Relaxed structures: Al2O3

In Al2O3 at 15 GPa, every Al atom was replaced by Sc, Ga or In. Each began in the structure of Al2O3, and the atoms and the lattice relaxed at 15 GPa within its symmetry.

Sc2O3 (R-3c), at 15 GPa, relaxed in PBEsol (Quantum ESPRESSO):
{"group": "R-3c", "cell": {"a": 5.22, "c": 13.615}, "sites": [["O", "18e", 0, 0.2973, 0.25], ["Sc", "12c", 0, 0, 0.1423]]}

Ga2O3 (R-3c), at 15 GPa, relaxed in PBEsol (Quantum ESPRESSO):
{"group": "R-3c", "cell": {"a": 4.92, "c": 13.116}, "sites": [["Ga", "12c", 0, 0, 0.1437], ["O", "18e", 0, 0.3026, 0.75]]}

In2O3 (R-3c), at 15 GPa, relaxed in PBEsol (Quantum ESPRESSO):
{"group": "R-3c", "cell": {"a": 5.41, "c": 13.852}, "sites": [["In", "12c", 0, 0, 0.1397], ["O", "18e", 0, 0.2941, 0.25]]}
